Orthorhombic NbMo5CuAl from first principles

This crystal was built from NbMo5AgAl (Pmm2; itself made from Mo3Al by substitution) by replacing Ag by Cu.

Structure relaxed by r2SCAN in our DFT code. Relaxed separately: PBEsol (our DFT code).

Computing times, on virtual CPUs of a shared AMD EPYC server
Method | k-points | One run
r2SCAN (our DFT code) | 8×8×8 | 2.6 min on 1 CPU
PBEsol (our DFT code) | 8×8×8 | 1.8 min on 1 CPU
OFR2 (VASP) | 8×8×8 | not given
r2SCAN+SOC (our DFT code) | 8×8×8 | 3.1 min on 2 CPUs
HSE06 (our DFT code) | 7×7×7 | 75 s on 6 CPUs
One run is the wall time to compute the 8-atom cell from scratch, at fixed geometry with those k-points, plus any analysis of its bands, orbitals and charges, which differs between methods.

The resistivity is only the part that phonons cause in a perfect, ordered crystal, by the Boltzmann equation with harmonic phonons and no thermal expansion. In tests, half of 74 compounds measured 1.1 to 2 times r2SCAN's value, or 1.2 to 2.1 times PBEsol's, in part from their defects. A quarter measured more, carbides often several times as much, and a few about a third less than was computed. With a mean free path under about 3 nm a real metal's resistivity begins to saturate. That is left out, and may be why PBEsol puts titanium's and vanadium's about 25% high. Vanadium's is 60% high in r2SCAN, which makes its coupling too strong. The mean over directions is the inverse of the mean conductivity, and is near a polycrystal's value.

The crystal is orthorhombic (Pmm2). Its primitive cell in extended XYZ format, in Å:
8
Lattice="4.9483 0 0 0 4.9677 0 0 0 4.9512" pbc="T T T"
Al 0 0 0.01
Nb 0 2.484 3.705
Mo 0 2.484 1.209
Mo 2.474 1.223 0.021
Mo 2.474 3.744 0.021
Mo 3.722 0 2.473
Mo 1.227 0 2.473
Cu 2.474 2.484 2.467

At 0 K, r2SCAN finds no imaginary vibration in a supercell of 64 atoms.

Formation energy (eV/atom): r2SCAN gives −0.048, PBEsol gives −0.044
Volume per atom (Å³): r2SCAN gives 15.21, PBEsol gives 14.95
Resistivity from phonons at 300 K (mean over directions), in μΩ cm: r2SCAN gives 75.3, PBEsol gives 76.8
Bulk modulus (GPa): PBEsol gives 234

It has no band gap in r2SCAN, and the states at the Fermi level are mainly Mo d. It has none in HSE06 either.